Computed properties of TaNb2S3Se3 (P3m1)

This crystal was built from TaPt2S3Se3 (P3m1; itself made from PtSSe by substitution) by replacing Pt by Nb.

Structure relaxed by r2SCAN+D3(BJ) in the program VASP. Also run on that structure: the hybrid HSE06+D3(BJ) (VASP).

Computing times, on virtual CPUs of a shared Intel Xeon server
Method | k-points | One run
r2SCAN+D3(BJ) (VASP) | 11×11×2 | not given
r2SCAN+D3(BJ) (GPAW) | 11×11×2 | 4 min on 6 CPUs
r2SCAN+rVV10 (VASP) | 11×11×2 | not given
HSE06+D3(BJ) (VASP) | 10×10×2 | not given
One run is the wall time to compute the 9-atom cell from scratch, at fixed geometry with those k-points, plus any analysis of its bands, orbitals and charges, which differs between methods. HSE06+D3(BJ) (VASP) takes its exact exchange from every second k-point along each axis.

The formation energy's elemental references include the S8 molecule. HSE06+D3(BJ) tends to make a metal's bands too wide and its moments too large, so a GGA is often nearer to measurement. The density of states is a broadened average over interpolated bands, and can be 20% or more from the value at the Fermi level itself.

The crystal is trigonal (P3m1). Its primitive cell in fractional coordinates:
a, b, c = 3.425, 3.425, 18.241 Å; α, β, γ = 90°, 90°, 120°
S 0.6667 0.3333 0.0857
S 0.6667 0.3333 0.4182
S 0.6667 0.3333 0.7507
Se 0 0 0.2445
Se 0 0 0.5781
Se 0 0 0.912
Ta 0.3333 0.6667 0.6697
Nb 0.3333 0.6667 0.0043
Nb 0.3333 0.6667 0.3367

Property | Method and value
Formation energy (eV/atom) | r2SCAN+D3(BJ) gives −1.088
Volume per atom (Å³) | r2SCAN+D3(BJ) gives 20.59
Density of states at E_F (states/eV per atom) | r2SCAN+D3(BJ) gives 0.60, HSE06+D3(BJ) gives 0.45

It has no band gap in r2SCAN+D3(BJ), and the states at the Fermi level are mainly Nb d and Ta d. It has none in HSE06+D3(BJ) either.